Relaxed structures: MoN

A uniaxial stress strained MoN along [1-100]. Positive strain is tensile. The atoms and the rest of the lattice relaxed, so that the only stress is the imposed one.

MoN (P63/mmc), unstable to distortion according to a learned potential, relaxed in LDA (VASP):
{"group": "P6_3/mmc", "cell": {"a": 2.82, "c": 5.612}, "sites": [["Mo", "2a", 0, 0, 0], ["N", "2d", "1/3", "2/3", 0.75]]}

MoN (P63/mmc), -2% uniaxial strain along [1-100], relaxed in LDA (VASP):
{"group": "Cmcm", "cell": {"a": 2.836, "b": 4.787, "c": 5.638}, "sites": [["Mo", "4a", 0, 0, 0], ["N", "4c", 0, 0.3368, 0.25]]}

MoN (P63/mmc), -1% uniaxial strain along [1-100], relaxed in LDA (VASP):
{"group": "Cmcm", "cell": {"a": 2.828, "b": 4.836, "c": 5.625}, "sites": [["Mo", "4a", 0, 0, 0], ["N", "4c", 0, 0.3351, 0.25]]}

MoN (P63/mmc), +1% uniaxial strain along [1-100], relaxed in LDA (VASP):
{"group": "Cmcm", "cell": {"a": 2.813, "b": 4.933, "c": 5.599}, "sites": [["Mo", "4a", 0, 0, 0], ["N", "4c", 0, 0.3317, 0.75]]}

MoN (P63/mmc), +2% uniaxial strain along [1-100], relaxed in LDA (VASP):
{"group": "Cmcm", "cell": {"a": 2.806, "b": 4.982, "c": 5.587}, "sites": [["Mo", "4a", 0, 0, 0], ["N", "4c", 0, 0.3301, 0.75]]}

MoN (P63/mmc), +2% uniaxial strain along [1-100], other dimensions held, relaxed in LDA (VASP):
{"group": "Cmcm", "cell": {"a": 2.82, "b": 4.982, "c": 5.612}, "sites": [["Mo", "4a", 0, 0, 0], ["N", "4c", 0, 0.3308, 0.75]]}
